Relaxed structures: Ce2O2S

In Ce2O2S, every S atom was replaced by Se or Te. Each began in the structure of Ce2O2S, and the atoms and the lattice relaxed within its symmetry.

Ce2O2S (P-3m1), spin-polarized, relaxed in LDA+U (our DFT code):
{"group": "P-3m1", "cell": {"a": 3.946, "c": 6.799}, "sites": [["Ce", "2d", "1/3", "2/3", 0.2791], ["O", "2d", "1/3", "2/3", 0.6281], ["S", "1a", 0, 0, 0]]}

Ce2O2S (P-3m1), spin-polarized, relaxed in SOGGA (VASP):
{"group": "P-3m1", "cell": {"a": 3.885, "c": 6.65}, "sites": [["Ce", "2d", "1/3", "2/3", 0.2782], ["O", "2d", "1/3", "2/3", 0.6291], ["S", "1a", 0, 0, 0]]}

Ce2O2S (P-3m1), spin-polarized, relaxed in r2SCAN (VASP):
{"group": "P-3m1", "cell": {"a": 3.96, "c": 6.868}, "sites": [["Ce", "2d", "1/3", "2/3", 0.2815], ["O", "2d", "1/3", "2/3", 0.6253], ["S", "1a", 0, 0, 0]]}

Ce2O2Se (P-3m1), spin-polarized, relaxed in PBEsol (VASP):
{"group": "P-3m1", "cell": {"a": 3.934, "c": 6.92}, "sites": [["Ce", "2d", "1/3", "2/3", 0.2887], ["O", "2d", "1/3", "2/3", 0.6257], ["Se", "1a", 0, 0, 0]]}

Ce2O2Se (P-3m1), spin-polarized, relaxed in LDA+U (our DFT code):
{"group": "P-3m1", "cell": {"a": 3.976, "c": 7.015}, "sites": [["Ce", "2d", "1/3", "2/3", 0.2871], ["O", "2d", "1/3", "2/3", 0.6244], ["Se", "1a", 0, 0, 0]]}

Ce2O2Se (P-3m1), spin-polarized, relaxed in SOGGA (VASP):
{"group": "P-3m1", "cell": {"a": 3.919, "c": 6.887}, "sites": [["Ce", "2d", "1/3", "2/3", 0.2884], ["O", "2d", "1/3", "2/3", 0.6259], ["Se", "1a", 0, 0, 0]]}

Ce2O2Se (P-3m1), spin-polarized, relaxed in HSE06 (our DFT code):
{"group": "P-3m1", "cell": {"a": 4.028, "c": 7.097}, "sites": [["Ce", "2d", "1/3", "2/3", 0.2891], ["O", "2d", "1/3", "2/3", 0.6226], ["Se", "1a", 0, 0, 0]]}

Ce2O2Te (P-3m1), spin-polarized, relaxed in LDA+U (our DFT code):
{"group": "P-3m1", "cell": {"a": 4.027, "c": 7.42}, "sites": [["Ce", "2d", "1/3", "2/3", 0.3009], ["O", "2d", "1/3", "2/3", 0.6182], ["Te", "1a", 0, 0, 0]]}

Ce2O2Te (P-3m1), spin-polarized, relaxed in SOGGA (VASP):
{"group": "P-3m1", "cell": {"a": 3.966, "c": 7.315}, "sites": [["Ce", "2d", "1/3", "2/3", 0.304], ["O", "2d", "1/3", "2/3", 0.6198], ["Te", "1a", 0, 0, 0]]}

Ce2O2Te (P-3m1), spin-polarized, relaxed in r2SCAN (VASP):
{"group": "P-3m1", "cell": {"a": 4.082, "c": 7.508}, "sites": [["Ce", "2d", "1/3", "2/3", 0.3037], ["O", "2d", "1/3", "2/3", 0.6179], ["Te", "1a", 0, 0, 0]]}

Ce2O2Te (P-3m1), spin-polarized, relaxed in HSE06 (our DFT code):
{"group": "P-3m1", "cell": {"a": 4.085, "c": 7.509}, "sites": [["Ce", "2d", "1/3", "2/3", 0.3028], ["O", "2d", "1/3", "2/3", 0.6171], ["Te", "1a", 0, 0, 0]]}

Ce2O2Se (P-3m1), held on the lattice of Ce2O2S, spin-polarized, relaxed in PBEsol (VASP):
{"group": "P-3m1", "cell": {"a": 3.9, "c": 6.685}, "sites": [["Ce", "2d", "1/3", "2/3", 0.2853], ["O", "2d", "1/3", "2/3", 0.6282], ["Se", "1a", 0, 0, 0]]}

Ce2O2Se (P-3m1), held on the lattice of Ce2O2S, spin-polarized, relaxed in LDA+U (our DFT code):
{"group": "P-3m1", "cell": {"a": 3.946, "c": 6.799}, "sites": [["Ce", "2d", "1/3", "2/3", 0.2845], ["O", "2d", "1/3", "2/3", 0.627], ["Se", "1a", 0, 0, 0]]}

Ce2O2Se (P-3m1), held on the lattice of Ce2O2S, spin-polarized, relaxed in SOGGA (VASP):
{"group": "P-3m1", "cell": {"a": 3.885, "c": 6.65}, "sites": [["Ce", "2d", "1/3", "2/3", 0.2849], ["O", "2d", "1/3", "2/3", 0.6281], ["Se", "1a", 0, 0, 0]]}

Ce2O2Se (P-3m1), held on the lattice of Ce2O2S, spin-polarized, relaxed in HSE06 (our DFT code):
{"group": "P-3m1", "cell": {"a": 3.993, "c": 6.883}, "sites": [["Ce", "2d", "1/3", "2/3", 0.2864], ["O", "2d", "1/3", "2/3", 0.6252], ["Se", "1a", 0, 0, 0]]}
